Relaxed structures: InGa2Sb3

Films of InGa2Sb3 were cut with (010) or (110) faces. Each has the bulk's composition, and bare surfaces. Indices refer to the conventional cell of the ordered crystal (C2221). On the tetragonal axes of the simpler crystal in which Ga and In aren't told apart, (010) is of the type {001} and (110) is of the type {332}. The in-plane lattice was held at the bulk's, and all atoms relaxed.

InGa2Sb3 (C2221), relaxed in PBEsol:
{"group": "C222_1", "cell": {"a": 7.847, "b": 9.364, "c": 7.882}, "sites": [["Ga", "4b", 0, 0.2604, 0.25], ["Ga", "4b", 0, 0.4341, 0.75], ["In", "4b", 0, 0.0854, 0.75], ["Sb", "4a", 0.2374, 0.5, 0.5], ["Sb", "8c", 0.2418, 0.3308, 0.9842]]}

The (010) surface of InGa2Sb3 (C2221), 9.4 Å film, relaxed in PBEsol:
24
Lattice="7.8812 0 0 0 7.847 0 0 0 22.1684" pbc="T T F"
Sb 3.941 1.75 7.221
Sb 0 6.097 7.221
In 1.97 3.924 7.979
In 5.911 3.924 7.979
Ga 1.97 0 8.132
Ga 5.911 0 8.131
Sb 0 1.843 8.825
Sb 3.941 6.004 8.825
Sb 3.941 1.974 10.222
Sb 0 5.873 10.222
Ga 1.97 0 11.041
Ga 5.911 0 11.041
Ga 1.97 3.924 11.128
Ga 5.911 3.924 11.127
Sb 0 1.949 11.946
Sb 3.941 5.898 11.946
Sb 3.941 2.081 13.343
Sb 0 5.766 13.343
Ga 1.97 3.924 14.037
Ga 5.911 3.924 14.037
In 1.97 0 14.19
In 5.911 0 14.189
Sb 0 2.173 14.948
Sb 3.941 5.674 14.948

The (110) surface of InGa2Sb3 (C2221), 12.0 Å film, relaxed in PBEsol:
24
Lattice="7.8812 0 0 0 6.1088 0 0 0 24.0034" pbc="T T F"
In 2.264 0.748 6.395
Sb 3.748 3.483 6.491
Sb 7.852 4.947 7.398
Ga 5.482 2.042 8.074
Ga 1.907 3.314 8.473
Sb 4.093 5.767 8.524
Sb 0.167 1.149 9.121
Ga 6.16 4.265 9.492
Ga 1.928 5.345 10.402
Sb 3.832 2.482 10.456
In 5.961 0.625 11.403
Sb 7.831 3.57 11.571
Sb 3.891 4.675 12.432
In 2.021 1.512 12.601
Sb 7.773 5.763 13.547
Ga 5.869 2.9 13.601
Ga 2.22 3.981 14.512
Sb 4.108 0.988 14.882
Sb 0.152 2.479 15.48
Ga 5.848 4.932 15.53
Ga 1.542 0.094 15.93
Sb 3.911 3.299 16.606
Sb 7.688 4.763 17.512
In 6.205 1.389 17.609
